Computed properties of LiAg3TiSe4 (P-43m)

This crystal was built from LiAg3ZrSe4 (P-43m) by replacing Zr by Ti.

Our DFT code relaxed the cell in r2SCAN, with our DFT code's soft PAW datasets, plane waves to 500 eV, Gaussian smearing of 0.02 eV. A copy was also relaxed with the hybrid HSE06 (VASP) and PBEsol (VASP).

Computing times, on virtual CPUs of a shared AMD EPYC server
Method | k-points | One run
r2SCAN (our DFT code) | 5×5×5 | 42 s on 1 CPU
PBEsol (VASP) | 5×5×5 | not given
TM (VASP) | 5×5×5 | not given
DD-r2SCANH (our DFT code) | 3×3×3 | 52 s on 2 CPUs
HSE06 (VASP) | 3×3×3 | not given
One run is the wall time to compute the 9-atom cell from scratch, at fixed geometry with those k-points, plus any analysis of its bands, orbitals and charges, which differs between methods. One run of DD-r2SCANH (our DFT code) leaves out the run for its permittivity. Semilocal runs correct the energies, forces and stresses of HSE06 (VASP) for a coarse k-mesh, and a single run's time leaves them out.

The HSE06 k-mesh is coarse, which can put its gap about 0.05 eV off.

The crystal is cubic (P-43m). Its primitive cell in JSON:
{"lattice_angstrom": [[6.1316, 0.0, 0.0], [0.0, 6.1316, 0.0], [0.0, 0.0, 6.1316]], "species": ["Li", "Se", "Se", "Se", "Se", "Ti", "Ag", "Ag", "Ag"], "fractional": [[0.0, 0.0, 0.0], [0.2668, 0.2668, 0.2668], [0.2668, 0.7332, 0.7332], [0.7332, 0.7332, 0.2668], [0.7332, 0.2668, 0.7332], [0.5, 0.5, 0.5], [0.0, 0.5, 0.5], [0.5, 0.0, 0.5], [0.5, 0.5, 0.0]]}

Property | r2SCAN | HSE06 | PBEsol
Band gap (eV) | 1.45 | 2.19 | 1.24
Formation energy (eV/atom) | −0.720 | −0.750 | −0.601
Volume per atom (Å³) | 25.61 | 26.13 | 24.43
Mean static permittivity | 13.2 | n/a | 11.4
Bulk modulus (GPa) | n/a | n/a | 35

In r2SCAN the gap is indirect; the valence edge is mainly Se p and Ag d; the conduction edge is mainly Ti d.

At 0 K, r2SCAN finds no imaginary vibration at the zone centre, though the machine-learned potential SevenNet-l3i5+D3(BJ) finds it unstable, with imaginary vibration at the zone centre (down to 29i cm⁻¹).